Relaxed structures: TaMoS4

Sheets with different numbers of (001) layers were taken from layered TaMoS4, stacked as in the bulk. Indices refer to the conventional cell of the ordered crystal (Pm). On the hexagonal axes of the simpler crystal in which Mo and Ta aren't told apart, (001) is of the type {0001}. Each sheet stands free in vacuum, and its atoms and in-plane lattice relaxed.

TaMoS4 (Pm), relaxed in optB88-vdW (CP2K):
{"group": "Pm", "cell": {"a": 5.695, "b": 3.284, "c": 6.387, "beta": 107.45}, "sites": [["Mo", "1a", 0.999, 0, 0.0007], ["S", "1a", 0.5818, 0, 0.7429], ["S", "1a", 0.7553, 0, 0.2581], ["S", "1b", 0.079, 0.5, 0.7459], ["S", "1b", 0.2501, 0.5, 0.2553], ["Ta", "1b", 0.5028, 0.5, 0.0011]]}

A sheet of TaMoS4 (Pm), 1 layer, relaxed in optB88-vdW (CP2K):
6
Lattice="3.2846 0 0 0 5.6921 0 0 0 16.134" pbc="T T F"
S 1.642 0.935 6.511
S 0 3.805 6.498
Ta 1.642 2.86 8.065
Mo 0 5.686 8.065
S 1.642 0.935 9.619
S 0 3.805 9.633

A sheet of TaMoS4 (Pm), 2 layers, relaxed in optB88-vdW (CP2K):
12
Lattice="3.2844 0 0 0 5.6922 0 0 0 22.0081" pbc="T T F"
S 1.642 0.935 6.399
S 0 3.807 6.383
Ta 1.642 2.861 7.951
Mo 0 5.687 7.957
S 1.642 0.938 9.506
S 0 3.804 9.519
S 0 0.026 12.486
S 1.642 2.85 12.5
Mo 0 1.908 14.048
Ta 1.642 4.774 14.051
S 0 0.027 15.623
S 1.642 2.848 15.607
